Crystal record: BaScZn2 (P4/mmm)

The starting structure is a calculated one from the Alexandria database (agm003172442).

The geometry is from r2SCAN (VASP, 520 eV cutoff) under symmetry constraints. Single-point runs followed with r2SCAN-L (VASP). Values from PBEsol (GPAW) and the machine-learned potential PET-OMAD-S follow a separate relaxation.

Computing times, on virtual CPUs of a shared Intel Xeon server
Method | k-points | One run
r2SCAN (VASP) | 12×12×5 | not given
r2SCAN (GPAW) | 12×12×5 | 3.9 min on 8 CPUs
PBEsol (GPAW) | 12×12×5 | 5.2 min on 2 CPUs
r2SCAN-L (VASP) | 12×12×5 | not given
PET-OMAD-S | n/a | under 1 s on 1 CPU
One run is the wall time to compute the 4-atom cell from scratch, at fixed geometry with those k-points, plus any analysis of its bands, orbitals and charges, which differs between methods.

The Fermi velocity is from interpolated bands, which at times puts it 10 to 20% too low. r2SCAN-L is an orbital-free form of r2SCAN, which takes the density's Laplacian in place of the kinetic energy density. The density of states is a broadened average over interpolated bands, and can be 20% or more from the value at the Fermi level itself.

data_BaScZn2
_symmetry_space_group_name_H-M 'P4/mmm'
_symmetry_Int_Tables_number 123
_cell_length_a 3.59
_cell_length_b 3.59
_cell_length_c 7.64
_cell_angle_alpha 90
_cell_angle_beta 90
_cell_angle_gamma 90
loop_
_atom_site_label
_atom_site_fract_x
_atom_site_fract_y
_atom_site_fract_z
Sc1 0 0 0.5
Zn1 0.5 0.5 0.3203
Ba1 0 0 0

At 0 K, PBEsol finds no imaginary vibration at the zone centre, though PET-OMAD-S finds it unstable, with imaginary vibration in a supercell of 16 atoms (down to 38i cm⁻¹).

Formation energy (eV/atom): r2SCAN gives −0.226, PBEsol gives −0.184, PET-OMAD-S gives −0.185
Volume per atom (Å³): r2SCAN gives 24.62, PBEsol gives 23.61, PET-OMAD-S gives 23.69
Bulk modulus (GPa): PET-OMAD-S gives 43
Density of states at E_F (states/eV per atom): r2SCAN gives 0.62, PBEsol gives 0.75, r2SCAN-L gives 0.69
Highest phonon at Γ (cm⁻¹): PBEsol gives 191, PET-OMAD-S gives 186
Mean Fermi velocity (10⁵ m/s): r2SCAN gives 5.0, PBEsol gives 4.2, r2SCAN-L gives 4.5

It has no band gap in r2SCAN, and the states at the Fermi level are mainly Sc d and Zn p.